Crystal record: In4Ga2PAs5 (C2)

The starting structure is that of In2GaAs3 (I-4m2), with 1/6 of the As replaced by P in one ordered arrangement.

We optimised the atoms and lattice with plane-wave PBEsol in VASP, keeping the symmetry. We then ran r2SCAN+D3(BJ) (GPAW) on the result. For comparison we relaxed it with the machine-learned potential SevenNet-0.

Computing times, on virtual CPUs of a shared server
Method | k-points | One run
PBEsol (VASP) | 5×5×5 | not given
r2SCAN+D3(BJ) (GPAW) | 5×5×5 | 13 min on 8 CPUs
SevenNet-0 | n/a | under 1 s on 1 CPU
One run is the wall time to compute the 12-atom cell from scratch, at fixed geometry with those k-points, plus any analysis of its bands, orbitals and charges, which differs between methods.

The formation energy's elemental references include orthorhombic P.

The crystal is monoclinic, C2 (No. 5), with a = 5.898 Å, b = 17.821 Å, c = 5.899 Å, β = 90.2°. Its sites are P 2a (0, 0.3250, 0); Ga 4c (0.244, 0.2519, 0.244); As 2a (0, 0.0000, 0), 2a (0, 0.6757, 0), 2b (0, 0.4983, 1/2), 2b (0, 0.1767, 1/2), 2b (0, 0.8250, 1/2); In 4c (0.254, 0.9107, 0.244), 4c (0.250, 0.0871, 0.746). Ga has 3 As at 2.48 to 2.50 and 1 P at 2.41 Å.

At 0 K, SevenNet-0 finds no imaginary vibration in a supercell of 24 atoms.

Property | Method and value
Band gap (eV) | PBEsol gives 0.00, r2SCAN+D3(BJ) gives 0.38
Formation energy (eV/atom) | PBEsol gives −0.220, SevenNet-0 gives −0.257
Volume per atom (Å³) | PBEsol gives 25.83, SevenNet-0 gives 26.97
Bulk modulus (GPa) | SevenNet-0 gives 48

It has no band gap in PBEsol. The tight-binding model GFN1-xTB has no result, as it failed a test of convergence.